Tetragonal AsMnO3 from first principles

This crystal was derived from SbFeO3 (P4mm; itself made from BiCoO3 by substitution) by replacing Fe by Mn, then replacing Sb by As.

Method
The geometry is from rev-vdW-DF2 (VASP, 520 eV cutoff) under symmetry constraints. Single-point runs followed with r2SCAN+rVV10 (VASP).

Computing times, on virtual CPUs of a shared server
Method | k-points | One run
rev-vdW-DF2 (VASP) | 7×7×7 | 4 min on 2 CPUs
r2SCAN+rVV10 (VASP) | 7×7×7 | 8.2 min on 2 CPUs
One run is the wall time to compute the 10-atom cell from scratch, at fixed geometry with those k-points, plus any analysis of its bands, orbitals and charges, which differs between methods.

A machine-learned potential finds that this structure, once disturbed, distorts and gains at least 314 meV per atom. The density of states is a broadened average over interpolated bands, and can be 20% or more from the value at the Fermi level itself. rev-vdW-DF2 often misses the gap of magnetic compounds like this one. The formation energy's elemental references include antiferromagnetic fcc Mn. Bulk AsMnO3 was computed with one antiparallel order, which can lower its symmetry. At its relaxed geometry under rev-vdW-DF2, the parallel order ends about 65 meV per magnetic atom higher, and no other order was tried.

Structure
data_AsMnO3
_symmetry_space_group_name_H-M 'I4mm'
_symmetry_Int_Tables_number 107
_cell_length_a 5.111
_cell_length_b 5.111
_cell_length_c 9.072
_cell_angle_alpha 90
_cell_angle_beta 90
_cell_angle_gamma 90
loop_
_atom_site_label
_atom_site_fract_x
_atom_site_fract_y
_atom_site_fract_z
O1 0.2458 0.2458 0.1318
O2 0 0 0.4429
Mn1 0 0 0.2412
As1 0 0.5 0.0098
O3 0 0 0.8677
Mn2 0 0 0.6729

Properties
Method | Formation energy (eV/atom) | Spin moment per atom (μB) | Volume per atom (Å³) | Density of states within 0.4 eV of E_F (states/eV per atom)
rev-vdW-DF2 | −1.225 | 0.19 | 11.85 | 0.28
r2SCAN+rVV10 | n/a | 0.19 | n/a | 0.12

It has no band gap in rev-vdW-DF2, and the states at the Fermi level are mainly Mn d and O p.